Relaxed structures: MgLa2Sn9

One point defect at a time was put into MgLa2Sn9: Sn vacancy (site 1 of 4); Sn vacancy (site 2 of 4); Mg-on-Sn antisite (site 2 of 4). The perfect cell has 24 atoms. Its lattice was held, and the atoms relaxed.

A neutral Sn vacancy (site 1 of 4) in MgLa2Sn9 (P4/mmm), 24-atom cell, relaxed in r2SCAN:
{"group": "I4/mmm", "cell": {"a": 6.753, "c": 28.35}, "sites": [["La", "8g", 0, 0.5, 0.1664], ["Mg", "4c", 0, 0.5, 0], ["Sn", "2a", 0, 0, 0], ["Sn", "4e", 0, 0, 0.1575], ["Sn", "4e", 0, 0, 0.3368], ["Sn", "8f", 0.25, 0.25, 0.25], ["Sn", "16m", 0.2376, 0.2376, 0.4258]]}

A neutral Sn vacancy (site 1 of 4) in MgLa2Sn9 (P4/mmm), 24-atom cell, relaxed in PBEsol:
{"group": "I4/mmm", "cell": {"a": 6.671, "c": 28.049}, "sites": [["La", "8g", 0, 0.5, 0.1667], ["Mg", "4c", 0, 0.5, 0], ["Sn", "2a", 0, 0, 0], ["Sn", "4e", 0, 0, 0.1591], ["Sn", "4e", 0, 0, 0.3359], ["Sn", "8f", 0.25, 0.25, 0.25], ["Sn", "16m", 0.2395, 0.2395, 0.4245]]}

A neutral Sn vacancy (site 2 of 4) in MgLa2Sn9 (P4/mmm), 24-atom cell, relaxed in r2SCAN:
{"group": "Fmmm", "cell": {"a": 9.55, "b": 9.55, "c": 28.35}, "sites": [["La", "16n", 0.2489, 0, 0.4172], ["Mg", "8d", 0.25, 0, 0.25], ["Sn", "4a", 0, 0, 0], ["Sn", "8c", 0, 0.25, 0.25], ["Sn", "8e", 0.25, 0.25, 0], ["Sn", "8i", 0, 0, 0.1704], ["Sn", "8i", 0, 0, 0.3271], ["Sn", "16j", 0.25, 0.25, 0.1716], ["Sn", "16m", 0, 0.2479, 0.4172]]}

A neutral Sn vacancy (site 2 of 4) in MgLa2Sn9 (P4/mmm), 24-atom cell, relaxed in PBEsol:
{"group": "Fmmm", "cell": {"a": 9.434, "b": 9.434, "c": 28.049}, "sites": [["La", "16n", 0.2498, 0, 0.4175], ["Mg", "8d", 0.25, 0, 0.25], ["Sn", "4a", 0, 0, 0], ["Sn", "8c", 0, 0.25, 0.25], ["Sn", "8e", 0.25, 0.25, 0], ["Sn", "8i", 0, 0, 0.1694], ["Sn", "8i", 0, 0, 0.3288], ["Sn", "16j", 0.25, 0.25, 0.1705], ["Sn", "16m", 0, 0.2471, 0.4173]]}

A neutral Mg-on-Sn antisite (site 2 of 4) in MgLa2Sn9 (P4/mmm), 24-atom cell, relaxed in r2SCAN:
{"group": "Fmmm", "cell": {"a": 9.55, "b": 9.55, "c": 28.35}, "sites": [["La", "16n", 0.2403, 0, 0.085], ["Mg", "4b", 0, 0, 0.5], ["Mg", "8d", 0.25, 0, 0.25], ["Sn", "4a", 0, 0, 0], ["Sn", "8c", 0, 0.25, 0.25], ["Sn", "8e", 0.25, 0.25, 0], ["Sn", "8i", 0, 0, 0.1736], ["Sn", "8i", 0, 0, 0.3279], ["Sn", "16j", 0.25, 0.25, 0.1725], ["Sn", "16m", 0, 0.2389, 0.4163]]}

A neutral Mg-on-Sn antisite (site 2 of 4) in MgLa2Sn9 (P4/mmm), 24-atom cell, relaxed in PBEsol:
{"group": "Fmmm", "cell": {"a": 9.434, "b": 9.434, "c": 28.049}, "sites": [["La", "16n", 0.2421, 0, 0.0843], ["Mg", "4b", 0, 0, 0.5], ["Mg", "8d", 0.25, 0, 0.25], ["Sn", "4a", 0, 0, 0], ["Sn", "8c", 0, 0.25, 0.25], ["Sn", "8e", 0.25, 0.25, 0], ["Sn", "8i", 0, 0, 0.172], ["Sn", "8i", 0, 0, 0.3288], ["Sn", "16j", 0.25, 0.25, 0.1713], ["Sn", "16m", 0, 0.241, 0.4161]]}
